Relaxed structures: WMoO6

In WMoO6, one W atom in 4 was replaced by Nb or Ta. All runs used one cell of 32 atoms, in which the atoms and the lattice relaxed.

Nb substituting for W in WMoO6 (P4mm), 1 in 4, spin-polarized, relaxed in PBEsol:
{"group": "I4mm", "cell": {"a": 10.623, "c": 7.999}, "sites": [["Mo", "8c", 0.2496, 0.2496, 0.2892], ["Nb", "2a", 0, 0, 0.2083], ["O", "2a", 0, 0, 0.4963], ["O", "2a", 0, 0, 0.986], ["O", "4b", 0, 0.5, 0.4973], ["O", "8c", 0.1256, 0.1256, 0.7465], ["O", "8c", 0.1291, 0.1291, 0.2499], ["O", "8c", 0.2489, 0.2489, 0.0031], ["O", "16e", 0.1239, 0.3745, 0.7517], ["W", "2a", 0, 0, 0.7147], ["W", "4b", 0, 0.5, 0.216]]}

Ta substituting for W in WMoO6 (P4mm), 1 in 4, spin-polarized, relaxed in PBEsol:
{"group": "I4mm", "cell": {"a": 10.633, "c": 7.956}, "sites": [["Mo", "8c", 0.2497, 0.2497, 0.2881], ["O", "2a", 0, 0, 0.4959], ["O", "2a", 0, 0, 0.9844], ["O", "4b", 0, 0.5, 0.4967], ["O", "8c", 0.1257, 0.1257, 0.7455], ["O", "8c", 0.1289, 0.1289, 0.2509], ["O", "8c", 0.2484, 0.2484, 0.0034], ["O", "16e", 0.124, 0.3745, 0.7515], ["Ta", "2a", 0, 0, 0.212], ["W", "2a", 0, 0, 0.7174], ["W", "4b", 0, 0.5, 0.2167]]}
